Relaxed structures: Ti3AlC

In Ti3AlC, one C atom in 7 was replaced by S or Se. All runs used one cell of 35 atoms, in which the atoms and the lattice relaxed.

Ti3AlC (R-3m), relaxed in r2SCAN+D3(BJ):
{"group": "R-3m", "cell": {"a": 5.863, "c": 7.179}, "sites": [["Al", "3a", 0, 0, 0], ["C", "3b", 0, 0, 0.5], ["Ti", "9e", 0, 0.5, 0]]}

S substituting for C in Ti3AlC (R-3m), 1 in 7, relaxed in r2SCAN:
{"group": "R-3", "cell": {"a": 15.741, "c": 7.29}, "sites": [["Al", "3b", 0, 0, 0.5], ["Al", "18f", 0.0477, 0.8099, 0.1657], ["C", "18f", 0.0499, 0.8072, 0.6586], ["S", "3a", 0, 0, 0], ["Ti", "9d", 0, 0.5, 0.5], ["Ti", "18f", 0.0248, 0.4041, 0.8386], ["Ti", "18f", 0.0256, 0.8983, 0.8223], ["Ti", "18f", 0.0712, 0.2158, 0.4999]]}

S substituting for C in Ti3AlC (R-3m), 1 in 7, relaxed in PBEsol:
{"group": "R-3", "cell": {"a": 15.64, "c": 7.243}, "sites": [["Al", "3b", 0, 0, 0.5], ["Al", "18f", 0.0477, 0.8099, 0.1657], ["C", "18f", 0.0499, 0.8072, 0.6586], ["S", "3a", 0, 0, 0], ["Ti", "9d", 0, 0.5, 0.5], ["Ti", "18f", 0.0249, 0.4041, 0.8387], ["Ti", "18f", 0.0257, 0.8984, 0.8222], ["Ti", "18f", 0.0712, 0.2159, 0.4999]]}

S substituting for C in Ti3AlC (R-3m), 1 in 7, relaxed in r2SCAN+D3(BJ):
{"group": "R-3", "cell": {"a": 15.659, "c": 7.251}, "sites": [["Al", "3b", 0, 0, 0.5], ["Al", "18f", 0.0477, 0.8099, 0.1657], ["C", "18f", 0.0499, 0.8072, 0.6586], ["S", "3a", 0, 0, 0], ["Ti", "9d", 0, 0.5, 0.5], ["Ti", "18f", 0.0248, 0.4041, 0.8386], ["Ti", "18f", 0.0255, 0.8983, 0.8224], ["Ti", "18f", 0.0712, 0.2158, 0.4999]]}

Se substituting for C in Ti3AlC (R-3m), 1 in 7, relaxed in r2SCAN:
{"group": "R-3", "cell": {"a": 15.823, "c": 7.335}, "sites": [["Al", "3b", 0, 0, 0.5], ["Al", "18f", 0.0477, 0.8104, 0.1645], ["C", "18f", 0.0511, 0.806, 0.6543], ["Se", "3a", 0, 0, 0], ["Ti", "9d", 0, 0.5, 0.5], ["Ti", "18f", 0.0246, 0.4031, 0.8434], ["Ti", "18f", 0.026, 0.8947, 0.8162], ["Ti", "18f", 0.0712, 0.2172, 0.5006]]}

Se substituting for C in Ti3AlC (R-3m), 1 in 7, relaxed in PBEsol:
{"group": "R-3", "cell": {"a": 15.721, "c": 7.287}, "sites": [["Al", "3b", 0, 0, 0.5], ["Al", "18f", 0.0477, 0.8105, 0.1646], ["C", "18f", 0.0513, 0.8061, 0.6542], ["Se", "3a", 0, 0, 0], ["Ti", "9d", 0, 0.5, 0.5], ["Ti", "18f", 0.0249, 0.4031, 0.8432], ["Ti", "18f", 0.0263, 0.895, 0.816], ["Ti", "18f", 0.0712, 0.2173, 0.5002]]}

Se substituting for C in Ti3AlC (R-3m), 1 in 7, relaxed in r2SCAN+D3(BJ):
{"group": "R-3", "cell": {"a": 15.739, "c": 7.297}, "sites": [["Al", "3b", 0, 0, 0.5], ["Al", "18f", 0.0476, 0.8104, 0.1643], ["C", "18f", 0.0512, 0.806, 0.6542], ["Se", "3a", 0, 0, 0], ["Ti", "9d", 0, 0.5, 0.5], ["Ti", "18f", 0.0245, 0.4032, 0.8438], ["Ti", "18f", 0.0256, 0.8945, 0.8163], ["Ti", "18f", 0.071, 0.217, 0.5008]]}
